Relaxed structures: VF3

Films of VF3 were cut with (001) or (100) faces. Each has the bulk's composition, and bare surfaces. The in-plane lattice was held at the bulk's, and all atoms relaxed.

VF3 (Pnma), spin-polarized, relaxed in r2SCAN:
{"group": "Pnma", "cell": {"a": 5.32, "b": 7.426, "c": 5.146}, "sites": [["F", "4c", 0.0211, 0.25, 0.1072], ["F", "8d", 0.1991, 0.0511, 0.689], ["V", "4a", 0, 0, 0]]}

VF3 (Pnma), spin-polarized, relaxed in PBEsol:
{"group": "Pnma", "cell": {"a": 5.375, "b": 7.464, "c": 5.207}, "sites": [["F", "4c", 0.0127, 0.25, 0.0884], ["F", "8d", 0.2142, 0.0437, 0.7121], ["V", "4a", 0, 0, 0]]}

VF3 (Pnma), spin-polarized, relaxed in r2SCAN+rVV10:
{"group": "Pnma", "cell": {"a": 5.291, "b": 7.338, "c": 5.045}, "sites": [["F", "4c", 0.0276, 0.25, 0.1204], ["F", "8d", 0.1936, 0.0574, 0.6821], ["V", "4a", 0, 0, 0]]}

The (001) surface of VF3 (Pnma), 7.8 Å film, spin-polarized, relaxed in r2SCAN:
24
Lattice="5.3191 0 0 0 7.4264 0 0 0 20.4064" pbc="T T F"
F 0.441 3.864 6.153
F 0.441 7.275 6.153
F 4.698 1.857 7.565
V 5.208 3.716 7.793
V 5.208 7.424 7.793
F 0.357 5.57 8.169
F 3.478 4.081 8.416
F 3.478 7.059 8.416
F 1.008 0.47 9.213
F 1.008 3.243 9.213
F 3.205 1.857 10.048
V 2.66 0 10.203
V 2.66 3.713 10.203
F 2.114 5.57 10.359
F 4.312 4.183 11.194
F 4.312 6.956 11.194
F 1.841 0.367 11.99
F 1.841 3.346 11.99
F 4.962 1.857 12.237
V 0.111 0.003 12.614
V 0.111 3.71 12.614
F 0.621 5.57 12.841
F 4.878 0.151 14.253
F 4.878 3.562 14.253

The (001) surface of VF3 (Pnma), 7.8 Å film, spin-polarized, relaxed in PBEsol:
24
Lattice="5.3746 0 0 0 7.4643 0 0 0 20.4064" pbc="T T F"
F 0.374 3.799 6.124
F 0.374 7.398 6.124
F 4.769 1.866 7.652
V 5.275 0.001 7.789
V 5.275 3.731 7.789
F 0.369 5.598 8.061
F 3.571 4.107 8.467
F 3.571 7.089 8.467
F 1.072 0.439 9.171
F 1.072 3.293 9.171
F 3.199 1.866 10.075
V 2.687 0 10.203
V 2.687 3.732 10.203
F 2.175 5.598 10.332
F 4.302 4.171 11.236
F 4.302 7.025 11.236
F 1.803 0.375 11.94
F 1.803 3.357 11.94
F 5.006 1.866 12.345
V 0.1 3.734 12.618
V 0.1 7.463 12.618
F 0.606 5.598 12.754
F 5 0.067 14.283
F 5 3.665 14.283

The (001) surface of VF3 (Pnma), 7.8 Å film, spin-polarized, relaxed in r2SCAN+rVV10:
24
Lattice="5.2904 0 0 0 7.3373 0 0 0 20.4064" pbc="T T F"
F 0.477 3.853 6.207
F 0.477 7.153 6.207
F 4.637 1.834 7.549
V 5.169 3.674 7.826
V 5.169 7.332 7.826
F 0.368 5.503 8.257
F 3.429 4.058 8.408
F 3.429 6.948 8.408
F 0.982 0.494 9.25
F 0.982 3.175 9.25
F 3.228 1.834 10.008
V 2.645 0 10.203
V 2.645 3.669 10.203
F 2.063 5.503 10.399
F 4.309 4.162 11.157
F 4.309 6.844 11.157
F 1.862 0.39 11.998
F 1.862 3.279 11.998
F 4.922 1.834 12.149
V 0.121 0.005 12.581
V 0.121 3.663 12.581
F 0.654 5.503 12.858
F 4.813 0.184 14.2
F 4.813 3.485 14.2
